Relaxed structures from a DFT study of Nb on Al's site in Al2O3 (R-3c)

They can include metastable forms and reference structures, such as a clean host or a free molecule. Learned potentials proposed many of the starting structures, and made any amorphous part.

A periodic cell (Al31NbO48, charge +2), relaxed in r2SCAN:
80
Lattice="-4.7595 -8.2436 0 -9.5189 0 0 -4.7595 -2.7479 -8.6638" pbc="T T T"
Al -9.552 -8.18 -8.474
Al -7.178 -4.188 -8.475
Al -11.821 -4.126 -8.475
Al -14.275 -8.246 -8.423
O -13.36 -9.621 -7.582
O -8.59 -9.544 -7.588
O -11.172 -8.382 -7.572
O -15.924 -8.35 -7.582
O -13.543 -6.764 -7.581
O -8.791 -6.755 -7.595
O -10.968 -5.497 -7.595
O -6.19 -5.488 -7.575
O -13.481 -4.278 -7.585
O -8.79 -4.24 -7.594
O -6.478 -2.671 -7.59
O -11.186 -2.622 -7.573
Nb -4.757 -2.749 -6.797
Al -11.88 -6.858 -6.743
Al -7.155 -6.864 -6.745
Al -9.513 -2.769 -6.744
Al -9.517 -5.498 -6.258
Al -16.557 -9.568 -6.228
Al -11.99 -9.558 -6.227
Al -14.281 -5.609 -6.226
O -14.964 -9.73 -5.403
O -10.296 -9.727 -5.385
O -12.647 -8.098 -5.403
O -7.878 -8.144 -5.425
O -15.219 -6.908 -5.404
O -10.442 -6.871 -5.422
O -12.628 -5.592 -5.423
O -7.863 -5.611 -5.423
O -5.466 -4.056 -5.391
O -10.243 -4.008 -5.422
O -8.043 -2.755 -5.425
O -12.79 -2.709 -5.388
Al -9.514 -8.213 -4.556
Al -11.869 -4.14 -4.555
Al -7.165 -4.137 -4.555
Al -14.276 -8.245 -4.537
Al -11.899 -6.869 -4.084
Al -7.137 -6.874 -4.084
Al -9.514 -2.748 -4.084
Al -4.758 -2.747 -3.982
O -8.784 -6.981 -3.251
O -11.168 -5.39 -3.25
O -8.597 -4.12 -3.25
O -3.831 -4.13 -3.253
O -6.417 -2.863 -3.251
O -4.023 -1.255 -3.252
O -10.973 -8.241 -3.249
O -6.214 -8.246 -3.24
O -13.548 -6.982 -3.24
O -6.412 -5.387 -3.25
O -11.164 -2.863 -3.248
O -8.787 -1.263 -3.239
Al -9.517 -5.497 -2.42
Al -4.762 -5.506 -2.424
Al -7.143 -1.367 -2.423
Al -2.366 -1.374 -2.423
Al -14.276 -8.244 -1.922
Al -9.509 -8.241 -1.929
Al -11.897 -4.133 -1.929
Al -7.145 -4.117 -1.928
O -7.86 -8.364 -1.087
O -12.628 -8.345 -1.056
O -10.224 -6.76 -1.088
O -5.495 -6.768 -1.056
O -12.829 -5.499 -1.085
O -8.069 -5.478 -1.087
O -10.256 -4.253 -1.088
O -5.493 -4.226 -1.098
O -7.864 -2.628 -1.085
O -3.111 -2.649 -1.099
O -10.426 -1.377 -1.056
O -5.668 -1.374 -1.099
Al -11.854 -6.848 -0.284
Al -7.178 -6.847 -0.284
Al -9.519 -2.798 -0.283
Al -4.757 -2.749 -0.25

A periodic cell (Al31NbO48, atomic moments summing to 1.7 μB), relaxed in r2SCAN:
80
Lattice="-4.7595 -8.2436 0 -9.5189 0 0 -4.7595 -2.7479 -8.6638" pbc="T T T"
Al -14.276 -8.245 -8.424
Al -9.522 -8.199 -8.445
Al -7.174 -4.157 -8.446
Al -11.849 -4.14 -8.449
O -13.399 -9.602 -7.575
O -8.473 -9.434 -7.645
O -11.166 -8.365 -7.578
O -15.886 -8.323 -7.576
O -13.539 -6.809 -7.576
O -8.778 -6.735 -7.589
O -10.958 -5.517 -7.59
O -6.206 -5.492 -7.579
O -13.438 -4.432 -7.644
O -8.811 -4.238 -7.589
O -11.176 -2.633 -7.58
O -6.629 -2.632 -7.637
Nb -4.761 -2.752 -6.836
Al -11.891 -6.874 -6.742
Al -7.135 -6.865 -6.741
Al -9.523 -2.752 -6.741
Al -16.617 -9.582 -6.256
Al -11.948 -9.598 -6.251
Al -14.265 -5.547 -6.255
Al -9.517 -5.497 -6.26
O -14.993 -9.728 -5.403
O -12.636 -8.122 -5.402
O -7.868 -8.126 -5.41
O -15.202 -6.884 -5.403
O -10.439 -6.867 -5.415
O -12.617 -5.611 -5.41
O -7.868 -5.61 -5.415
O -10.245 -4.013 -5.416
O -8.065 -2.754 -5.41
O -10.317 -9.683 -5.333
O -5.492 -4.098 -5.332
O -12.75 -2.712 -5.338
Al -14.278 -8.244 -4.561
Al -9.518 -8.226 -4.56
Al -11.881 -4.131 -4.56
Al -7.154 -4.134 -4.558
Al -11.899 -6.87 -4.09
Al -7.136 -6.873 -4.09
Al -9.516 -2.747 -4.09
Al -4.76 -2.749 -4.048
O -8.791 -6.977 -3.257
O -11.162 -5.383 -3.257
O -8.598 -4.13 -3.257
O -10.985 -8.23 -3.226
O -6.214 -8.245 -3.243
O -13.548 -6.983 -3.243
O -6.416 -5.402 -3.225
O -3.828 -4.118 -3.242
O -11.15 -2.857 -3.227
O -6.408 -2.869 -3.242
O -8.789 -1.261 -3.245
O -4.035 -1.259 -3.242
Al -9.517 -5.497 -2.413
Al -4.748 -5.498 -2.412
Al -7.143 -1.382 -2.413
Al -2.38 -1.367 -2.412
Al -14.275 -8.244 -1.922
Al -9.526 -8.242 -1.933
Al -11.889 -4.115 -1.934
Al -7.133 -4.133 -1.933
O -12.629 -8.357 -1.064
O -7.884 -8.359 -1.117
O -10.242 -6.756 -1.091
O -5.484 -6.768 -1.06
O -12.809 -5.478 -1.121
O -8.064 -5.496 -1.091
O -10.243 -4.241 -1.092
O -5.483 -4.234 -1.088
O -7.854 -2.656 -1.122
O -3.11 -2.639 -1.089
O -10.433 -1.37 -1.061
O -5.676 -1.379 -1.089
Al -7.175 -6.871 -0.259
Al -11.879 -6.838 -0.262
Al -9.494 -2.782 -0.261
Al -4.757 -2.75 -0.241

A periodic cell (Al31NbO48, charge -2, atomic moments summing to 1.6 μB), relaxed in r2SCAN:
80
Lattice="-4.7595 -8.2436 0 -9.5189 0 0 -4.7595 -2.7479 -8.6638" pbc="T T T"
Al -14.275 -8.244 -8.436
Al -9.516 -8.242 -8.422
Al -11.892 -4.124 -8.421
Al -7.138 -4.125 -8.42
O -13.408 -9.592 -7.585
O -8.448 -9.43 -7.63
O -15.875 -8.319 -7.586
O -11.191 -8.321 -7.631
O -13.542 -6.819 -7.587
O -8.789 -6.741 -7.595
O -10.959 -5.505 -7.594
O -6.233 -5.537 -7.634
O -13.455 -4.452 -7.629
O -8.8 -4.244 -7.595
O -11.12 -2.632 -7.639
O -6.643 -2.606 -7.625
Al -11.9 -6.868 -6.742
Al -7.138 -6.874 -6.743
Al -9.513 -2.75 -6.742
Nb -4.755 -2.747 -6.522
Al -16.61 -9.589 -6.284
Al -11.944 -9.598 -6.28
Al -14.274 -5.546 -6.28
Al -9.516 -5.498 -6.27
O -14.944 -9.713 -5.421
O -12.67 -8.092 -5.421
O -7.864 -8.125 -5.41
O -15.212 -6.929 -5.42
O -10.452 -6.817 -5.41
O -7.908 -5.65 -5.408
O -12.618 -5.616 -5.408
O -5.655 -4.366 -5.35
O -10.189 -4.031 -5.408
O -8.071 -2.753 -5.408
O -12.415 -2.715 -5.36
O -10.481 -9.416 -5.339
Al -14.276 -8.244 -4.567
Al -9.523 -8.195 -4.573
Al -7.184 -4.155 -4.571
Al -11.848 -4.145 -4.575
Al -11.909 -6.873 -4.101
Al -7.13 -6.882 -4.102
Al -9.512 -2.737 -4.101
Al -4.764 -2.75 -4.075
O -8.793 -6.974 -3.258
O -11.157 -5.383 -3.261
O -8.599 -4.134 -3.257
O -3.814 -4.123 -3.253
O -4.04 -1.244 -3.253
O -6.213 -8.254 -3.241
O -11.005 -8.192 -3.181
O -13.556 -6.979 -3.241
O -6.438 -5.437 -3.183
O -11.107 -2.858 -3.181
O -6.422 -2.88 -3.249
O -8.783 -1.256 -3.241
Al -9.517 -5.498 -2.412
Al -4.75 -5.49 -2.412
Al -7.135 -1.384 -2.411
Al -2.387 -1.373 -2.411
Al -14.276 -8.244 -1.896
Al -9.536 -8.241 -1.939
Al -11.883 -4.107 -1.94
Al -7.13 -4.142 -1.938
O -12.63 -8.364 -1.066
O -7.891 -8.352 -1.128
O -5.479 -6.761 -1.065
O -10.245 -6.747 -1.098
O -12.799 -5.476 -1.13
O -8.069 -5.504 -1.097
O -10.233 -4.242 -1.098
O -5.476 -4.23 -1.097
O -7.858 -2.665 -1.127
O -3.117 -2.633 -1.099
O -10.441 -1.368 -1.066
O -5.678 -1.387 -1.099
Al -7.16 -6.88 -0.246
Al -11.891 -6.847 -0.249
Al -9.498 -2.765 -0.246
Al -4.756 -2.748 -0.246

A periodic cell (Al31NbO48, charge -1, atomic moments summing to 2.4 μB), relaxed in r2SCAN:
80
Lattice="-4.7595 -8.2436 0 -9.5189 0 0 -4.7595 -2.7479 -8.6638" pbc="T T T"
Al -14.275 -8.245 -8.425
Al -9.519 -8.214 -8.44
Al -11.868 -4.137 -8.44
Al -7.162 -4.142 -8.439
O -8.442 -9.397 -7.656
O -13.434 -4.478 -7.658
O -6.674 -2.616 -7.659
O -13.414 -9.595 -7.578
O -11.166 -8.356 -7.584
O -15.872 -8.317 -7.576
O -13.539 -6.825 -7.577
O -8.78 -6.733 -7.591
O -10.959 -5.518 -7.59
O -6.218 -5.5 -7.586
O -8.815 -4.238 -7.59
O -11.169 -2.637 -7.584
Nb -4.758 -2.75 -6.78
Al -11.899 -6.878 -6.742
Al -7.132 -6.871 -6.743
Al -9.519 -2.744 -6.743
Al -16.64 -9.597 -6.265
Al -11.922 -9.614 -6.265
Al -14.267 -5.521 -6.267
Al -9.517 -5.497 -6.266
O -14.991 -9.726 -5.405
O -12.637 -8.123 -5.405
O -7.867 -8.121 -5.406
O -15.2 -6.884 -5.406
O -10.439 -6.86 -5.414
O -12.614 -5.613 -5.408
O -7.875 -5.616 -5.414
O -10.236 -4.016 -5.415
O -8.067 -2.756 -5.408
O -10.355 -9.641 -5.288
O -5.511 -4.153 -5.289
O -12.681 -2.699 -5.287
Al -14.276 -8.244 -4.565
Al -9.521 -8.221 -4.557
Al -11.872 -4.132 -4.556
Al -7.156 -4.14 -4.557
Al -11.901 -6.872 -4.094
Al -7.132 -6.876 -4.094
Al -9.514 -2.743 -4.093
Al -4.755 -2.748 -4.105
O -8.794 -6.974 -3.262
O -11.158 -5.384 -3.259
O -8.599 -4.132 -3.26
O -10.991 -8.217 -3.21
O -6.213 -8.247 -3.245
O -13.549 -6.982 -3.245
O -6.423 -5.413 -3.212
O -3.825 -4.115 -3.242
O -11.135 -2.859 -3.21
O -6.404 -2.874 -3.243
O -8.786 -1.26 -3.245
O -4.04 -1.258 -3.241
Al -9.516 -5.498 -2.411
Al -4.746 -5.494 -2.413
Al -7.139 -1.388 -2.413
Al -2.385 -1.367 -2.413
Al -14.277 -8.245 -1.901
Al -9.534 -8.246 -1.936
Al -11.889 -4.107 -1.936
Al -7.127 -4.138 -1.937
O -12.624 -8.359 -1.068
O -7.896 -8.355 -1.137
O -10.244 -6.754 -1.094
O -5.486 -6.757 -1.071
O -12.801 -5.473 -1.137
O -8.065 -5.5 -1.095
O -10.239 -4.24 -1.096
O -5.481 -4.232 -1.087
O -7.855 -2.665 -1.138
O -3.112 -2.636 -1.086
O -10.442 -1.377 -1.073
O -5.678 -1.382 -1.089
Al -7.175 -6.881 -0.259
Al -11.885 -6.834 -0.258
Al -9.492 -2.778 -0.26
Al -4.759 -2.748 -0.24

A periodic cell (Al31NbO48, charge +1, atomic moments summing to 0.9 μB), relaxed in r2SCAN:
80
Lattice="-4.7595 -8.2436 0 -9.5189 0 0 -4.7595 -2.7479 -8.6638" pbc="T T T"
Al -9.52 -8.196 -8.453
Al -7.181 -4.182 -8.476
Al -11.837 -4.132 -8.459
Al -14.279 -8.247 -8.426
O -13.368 -9.611 -7.576
O -8.513 -9.503 -7.625
O -11.161 -8.378 -7.57
O -15.902 -8.335 -7.577
O -13.538 -6.794 -7.579
O -8.779 -6.744 -7.59
O -10.956 -5.509 -7.593
O -6.196 -5.484 -7.577
O -13.441 -4.369 -7.607
O -8.793 -4.236 -7.59
O -6.535 -2.652 -7.619
O -11.172 -2.63 -7.579
Nb -4.812 -2.771 -6.818
Al -11.88 -6.863 -6.742
Al -7.139 -6.863 -6.739
Al -9.518 -2.76 -6.744
Al -16.597 -9.573 -6.256
Al -9.514 -5.495 -6.259
Al -11.982 -9.559 -6.221
Al -14.261 -5.585 -6.247
O -14.987 -9.73 -5.406
O -10.312 -9.687 -5.353
O -12.646 -8.103 -5.395
O -7.87 -8.132 -5.414
O -15.208 -6.894 -5.403
O -10.44 -6.865 -5.418
O -12.617 -5.606 -5.412
O -7.864 -5.61 -5.418
O -5.47 -4.1 -5.354
O -10.246 -4.008 -5.421
O -8.051 -2.752 -5.418
O -12.799 -2.717 -5.39
Al -9.516 -8.214 -4.558
Al -11.881 -4.132 -4.561
Al -7.156 -4.137 -4.553
Al -14.283 -8.245 -4.547
Al -11.9 -6.865 -4.082
Al -7.137 -6.873 -4.086
Al -9.517 -2.748 -4.09
Al -4.766 -2.742 -4.021
O -8.787 -6.977 -3.251
O -11.166 -5.381 -3.251
O -8.598 -4.124 -3.256
O -3.831 -4.119 -3.252
O -10.98 -8.233 -3.235
O -6.214 -8.245 -3.24
O -13.552 -6.98 -3.239
O -6.414 -5.394 -3.234
O -11.163 -2.856 -3.248
O -6.413 -2.866 -3.246
O -8.79 -1.262 -3.244
O -4.03 -1.255 -3.249
Al -9.518 -5.494 -2.414
Al -4.755 -5.498 -2.413
Al -7.144 -1.374 -2.415
Al -2.376 -1.37 -2.424
Al -14.274 -8.244 -1.919
Al -9.521 -8.24 -1.93
Al -11.891 -4.123 -1.933
Al -7.138 -4.125 -1.931
O -12.626 -8.358 -1.066
O -7.87 -8.362 -1.099
O -10.238 -6.757 -1.087
O -5.491 -6.77 -1.055
O -12.817 -5.487 -1.106
O -8.067 -5.487 -1.09
O -10.247 -4.24 -1.09
O -5.488 -4.235 -1.089
O -7.857 -2.646 -1.105
O -3.112 -2.644 -1.096
O -10.429 -1.376 -1.059
O -5.671 -1.378 -1.093
Al -7.178 -6.852 -0.275
Al -11.877 -6.849 -0.267
Al -9.497 -2.786 -0.265
Al -4.761 -2.754 -0.245

A periodic cell (Al75NbO114, charge +2), relaxed in r2SCAN:
190
Lattice="7.1392 9.6176 4.3319 11.8987 -1.3739 -4.3319 -4.7595 10.9915 -4.3319" pbc="T T T"
O 7.936 8.093 -7.596
O 5.421 9.69 -7.596
O 8.061 11.07 -7.596
Nb 7.14 9.618 -6.804
Al 7.135 6.751 -6.229
Al 9.624 11.047 -6.229
Al 4.659 11.056 -6.229
O 8.784 4.243 -5.42
O 6.204 5.462 -5.402
O 10.971 5.508 -5.422
O 4.038 6.757 -5.422
O 8.784 6.772 -5.425
O 6.428 8.311 -5.39
O 1.664 8.354 -5.421
O 11.168 8.362 -5.422
O 3.853 9.616 -5.425
O 8.626 9.655 -5.39
O 1.663 10.88 -5.42
O 6.363 10.887 -5.389
O 11.206 10.885 -5.402
O 4.008 12.506 -5.402
O 8.781 12.465 -5.425
O 6.213 13.734 -5.422
O 10.971 13.729 -5.42
O 8.783 14.991 -5.421
Al 7.141 4.103 -4.558
Al 11.9 4.149 -4.581
Al 0.023 8.229 -4.581
Al 2.362 12.374 -4.558
Al 11.915 12.377 -4.558
Al 9.495 16.475 -4.581
Al 4.726 8.229 -4.543
Al 9.549 8.222 -4.543
Al 7.143 12.402 -4.543
Al 11.859 1.454 -4.15
Al 4.754 5.484 -4.082
Al 9.514 5.488 -4.091
Al -2.291 9.613 -4.15
Al 2.376 9.626 -4.091
Al 11.912 9.619 -4.082
Al 9.528 13.739 -4.091
Al 4.752 13.75 -4.082
Al 11.85 17.787 -4.15
Al 7.139 9.618 -3.974
O 8.058 0 -3.253
O 12.621 2.865 -3.259
O 10.44 4.119 -3.258
O 3.107 5.386 -3.25
O 7.866 5.383 -3.252
O 12.625 5.386 -3.255
O 0.732 6.983 -3.255
O 5.487 6.981 -3.251
O 10.245 6.976 -3.251
O -1.449 8.247 -3.258
O 3.299 8.249 -3.251
O 12.82 8.242 -3.25
O 0.727 9.509 -3.258
O 10.249 9.504 -3.251
O 3.109 11.105 -3.252
O 5.683 12.368 -3.25
O 10.443 12.365 -3.252
O -1.649 13.631 -3.253
O 7.874 13.628 -3.251
O 5.491 15.226 -3.25
O 10.251 15.225 -3.258
O 15.009 15.222 -3.253
O 8.062 16.484 -3.255
O 10.247 17.741 -3.258
O 10.241 1.238 -3.24
O 7.869 2.855 -3.248
O 5.682 4.119 -3.243
O 8.065 8.239 -3.246
O 5.482 9.506 -3.246
O -1.668 11.122 -3.241
O 7.871 11.109 -3.246
O 12.63 11.105 -3.243
O 0.917 12.367 -3.248
O 3.105 13.629 -3.243
O 12.631 13.632 -3.248
O 12.846 16.493 -3.241
Al 4.76 2.751 -2.41
Al 9.515 2.768 -2.404
Al 14.27 2.766 -2.415
Al -2.36 6.868 -2.415
Al 2.378 6.87 -2.409
Al 7.136 6.858 -2.398
Al 11.9 6.868 -2.409
Al 0.019 10.985 -2.404
Al 4.751 11.001 -2.397
Al 9.531 10.995 -2.397
Al 14.276 10.99 -2.41
Al 2.382 15.112 -2.41
Al 7.141 15.115 -2.409
Al 11.884 15.1 -2.404
Al 9.508 19.219 -2.415
Al 4.776 0.001 -1.942
Al 2.38 4.131 -1.933
Al 7.137 4.122 -1.918
Al 11.892 4.126 -1.931
Al 0.007 8.248 -1.931
Al 4.755 8.241 -1.908
Al 9.524 8.241 -1.908
Al 14.27 8.24 -1.933
Al 2.381 12.368 -1.918
Al 7.139 12.371 -1.908
Al 11.9 12.363 -1.918
Al 16.649 12.379 -1.942
Al -0.007 16.472 -1.942
Al 4.767 16.483 -1.933
Al 9.519 16.479 -1.931
O 4.05 1.484 -1.091
O 1.448 2.75 -1.088
O 6.216 2.752 -1.079
O -0.738 4.025 -1.094
O 4.026 4.007 -1.082
O 8.79 4.017 -1.084
O 1.647 5.611 -1.089
O 6.409 5.609 -1.083
O 11.168 5.607 -1.088
O 15.922 5.592 -1.094
O 3.836 6.869 -1.084
O 8.595 6.871 -1.082
O 13.356 6.865 -1.089
O 1.651 8.134 -1.088
O 6.411 8.134 -1.085
O 11.172 8.131 -1.084
O 15.932 8.123 -1.088
O 4.033 9.73 -1.082
O 8.788 9.729 -1.085
O 13.555 9.726 -1.082
O 1.463 10.988 -1.084
O 6.219 10.99 -1.085
O 10.977 10.989 -1.083
O 15.728 11.009 -1.091
O 4.033 12.255 -1.083
O 8.79 12.252 -1.082
O 13.547 12.251 -1.079
O 11.165 13.848 -1.084
O 1.655 13.851 -1.079
O 6.411 13.853 -1.084
O 3.837 15.119 -1.082
O 8.598 15.112 -1.088
O 1.64 16.36 -1.091
O 6.415 16.377 -1.088
O 4.038 17.98 -1.088
O 6.234 19.236 -1.094
Al 2.426 1.401 -0.289
Al 16.611 9.644 -0.289
Al 2.38 17.807 -0.289
Al 4.757 5.496 -0.248
Al 9.52 5.498 -0.244
Al 2.382 9.616 -0.244
Al 7.139 9.618 -0.245
Al 11.9 9.615 -0.248
Al 4.761 13.742 -0.248
Al 9.517 13.739 -0.244
Al 4.774 2.76 0.238
Al 2.378 6.872 0.235
Al 7.14 6.866 0.241
Al 11.898 6.867 0.235
Al 4.756 10.993 0.241
Al 9.522 10.994 0.241
Al 14.26 10.998 0.238
Al 2.383 15.094 0.238
Al 7.142 15.114 0.235
O 5.489 4.236 1.081
O 3.3 5.497 1.077
O 8.062 5.498 1.086
O 5.491 6.759 1.084
O 10.25 6.757 1.078
O 3.107 8.354 1.077
O 7.866 8.357 1.087
O 12.628 8.353 1.077
O 5.684 9.619 1.087
O 10.439 9.619 1.084
O 3.11 10.878 1.086
O 7.868 10.877 1.087
O 12.625 10.879 1.081
O 5.488 12.475 1.084
O 10.246 12.477 1.086
O 3.304 13.738 1.081
O 8.061 13.742 1.078
O 5.49 15.003 1.077
Al 4.755 8.242 1.895
Al 9.523 8.24 1.896
Al 7.141 12.371 1.896
Al 7.139 9.618 2.391
O 6.229 8.239 3.273
O 8.788 9.518 3.273
O 6.401 11.096 3.273

A periodic cell (Al75NbO114, atomic moments summing to 1.7 μB), relaxed in r2SCAN:
190
Lattice="7.1392 9.6176 4.3319 11.8987 -1.3739 -4.3319 -4.7595 10.9915 -4.3319" pbc="T T T"
O 7.973 7.939 -7.637
O 5.27 9.735 -7.635
O 8.179 11.176 -7.637
Nb 7.138 9.616 -6.84
Al 7.148 6.818 -6.253
Al 4.709 11.012 -6.251
Al 9.56 11.026 -6.253
O 8.794 4.227 -5.409
O 6.212 5.477 -5.41
O 10.978 5.496 -5.419
O 4.026 6.753 -5.413
O 8.797 6.751 -5.41
O 1.651 8.353 -5.419
O 11.176 8.354 -5.414
O 3.828 9.615 -5.41
O 1.643 10.88 -5.409
O 11.188 10.885 -5.41
O 4.016 12.491 -5.41
O 8.793 12.486 -5.41
O 6.215 13.746 -5.414
O 10.98 13.746 -5.409
O 8.789 15.003 -5.419
O 6.405 8.278 -5.335
O 8.664 9.652 -5.337
O 6.346 10.923 -5.335
Al 7.142 4.117 -4.568
Al 11.903 4.138 -4.576
Al 0.013 8.232 -4.576
Al 4.742 8.232 -4.554
Al 9.537 8.234 -4.554
Al 2.374 12.366 -4.567
Al 7.138 12.386 -4.554
Al 11.902 12.37 -4.568
Al 9.503 16.482 -4.576
Al 11.888 1.424 -4.114
Al 4.759 5.491 -4.089
Al 9.517 5.493 -4.092
Al -2.329 9.602 -4.115
Al 2.379 9.621 -4.092
Al 11.903 9.62 -4.089
Al 4.755 13.742 -4.089
Al 9.522 13.739 -4.092
Al 11.86 17.825 -4.115
Al 7.138 9.618 -4.039
O 12.63 2.889 -3.257
O 10.44 4.124 -3.251
O 3.108 5.386 -3.252
O 12.627 5.394 -3.254
O 0.738 6.977 -3.254
O -1.432 8.227 -3.257
O 12.819 8.243 -3.252
O 0.731 9.506 -3.251
O 5.491 15.224 -3.253
O 10.247 15.223 -3.251
O 8.053 16.482 -3.254
O 10.221 17.736 -3.257
O 8.005 0.033 -3.241
O 10.242 1.261 -3.244
O 7.865 2.864 -3.249
O 5.682 4.12 -3.247
O 7.866 5.387 -3.248
O 5.477 6.97 -3.23
O 10.248 6.978 -3.248
O 3.299 8.245 -3.247
O 8.067 8.243 -3.231
O 5.484 9.501 -3.23
O 10.263 9.502 -3.23
O -1.648 11.109 -3.245
O 3.112 11.103 -3.248
O 7.866 11.109 -3.231
O 12.629 11.104 -3.247
O 0.928 12.366 -3.249
O 5.677 12.381 -3.23
O 10.44 12.362 -3.248
O 3.107 13.629 -3.247
O 7.871 13.63 -3.248
O 12.625 13.622 -3.249
O -1.594 13.66 -3.242
O 15.007 15.159 -3.242
O 12.825 16.482 -3.244
Al 4.756 2.753 -2.406
Al 9.516 2.754 -2.406
Al 14.283 2.757 -2.412
Al -2.374 6.861 -2.413
Al 2.381 6.871 -2.408
Al 7.136 6.868 -2.401
Al 11.897 6.87 -2.408
Al 0.006 10.991 -2.406
Al 4.759 10.995 -2.401
Al 9.522 10.99 -2.401
Al 14.275 10.986 -2.406
Al 2.386 15.114 -2.406
Al 7.14 15.111 -2.408
Al 11.896 15.108 -2.406
Al 9.509 19.234 -2.412
Al 4.76 0.004 -1.929
Al 2.386 4.136 -1.938
Al 7.139 4.125 -1.924
Al 11.898 4.126 -1.93
Al 0.004 8.243 -1.93
Al 4.761 8.243 -1.915
Al 9.519 8.245 -1.916
Al 14.264 8.242 -1.937
Al 2.382 12.364 -1.924
Al 7.138 12.365 -1.916
Al 11.897 12.363 -1.924
Al 16.654 12.363 -1.929
Al 0.004 16.485 -1.929
Al 4.769 16.475 -1.938
Al 9.516 16.484 -1.93
O 4.037 1.492 -1.086
O 1.465 2.773 -1.119
O 6.22 2.751 -1.081
O -0.731 4.02 -1.086
O 4.036 4.019 -1.089
O 8.79 4.015 -1.085
O 1.653 5.615 -1.088
O 6.412 5.609 -1.08
O 11.168 5.607 -1.089
O 15.922 5.601 -1.086
O 3.837 6.872 -1.08
O 8.597 6.871 -1.079
O 13.349 6.867 -1.088
O 1.652 8.134 -1.089
O 6.411 8.132 -1.076
O 11.168 8.13 -1.081
O 15.904 8.126 -1.118
O 4.031 9.728 -1.079
O 8.79 9.73 -1.076
O 13.54 9.729 -1.089
O 1.461 10.99 -1.085
O 6.217 10.99 -1.076
O 10.974 10.992 -1.08
O 15.728 10.994 -1.085
O 4.032 12.251 -1.079
O 8.789 12.254 -1.079
O 13.546 12.254 -1.081
O 1.652 13.847 -1.081
O 11.167 13.848 -1.085
O 6.413 13.85 -1.08
O 3.843 15.104 -1.089
O 8.598 15.111 -1.089
O 1.653 16.367 -1.086
O 6.416 16.371 -1.088
O 4.05 17.953 -1.119
O 6.227 19.232 -1.087
Al 2.399 1.41 -0.258
Al 16.617 9.616 -0.256
Al 2.403 17.827 -0.257
Al 4.761 5.5 -0.242
Al 9.52 5.497 -0.245
Al 2.38 9.617 -0.245
Al 7.139 9.618 -0.237
Al 11.894 9.616 -0.242
Al 4.763 13.736 -0.242
Al 9.518 13.739 -0.245
Al 4.782 2.761 0.24
Al 2.38 6.872 0.237
Al 7.143 6.869 0.244
Al 11.897 6.869 0.236
Al 4.757 10.989 0.244
Al 9.518 10.995 0.244
Al 14.256 11.004 0.24
Al 2.38 15.087 0.24
Al 7.141 15.112 0.237
O 5.501 4.244 1.081
O 3.306 5.502 1.082
O 8.064 5.491 1.078
O 5.492 6.764 1.088
O 10.253 6.755 1.072
O 3.104 8.352 1.073
O 7.866 8.357 1.087
O 12.62 8.355 1.082
O 5.684 9.618 1.088
O 10.434 9.617 1.088
O 3.104 10.88 1.079
O 7.867 10.877 1.087
O 12.612 10.885 1.081
O 5.492 12.471 1.088
O 10.25 12.481 1.078
O 3.305 13.723 1.081
O 8.061 13.745 1.072
O 5.492 14.995 1.082
Al 4.752 8.25 1.918
Al 9.518 8.234 1.917
Al 7.148 12.369 1.918
Al 7.14 9.617 2.409
O 6.221 8.245 3.27
O 8.788 9.508 3.268
O 6.411 11.098 3.27
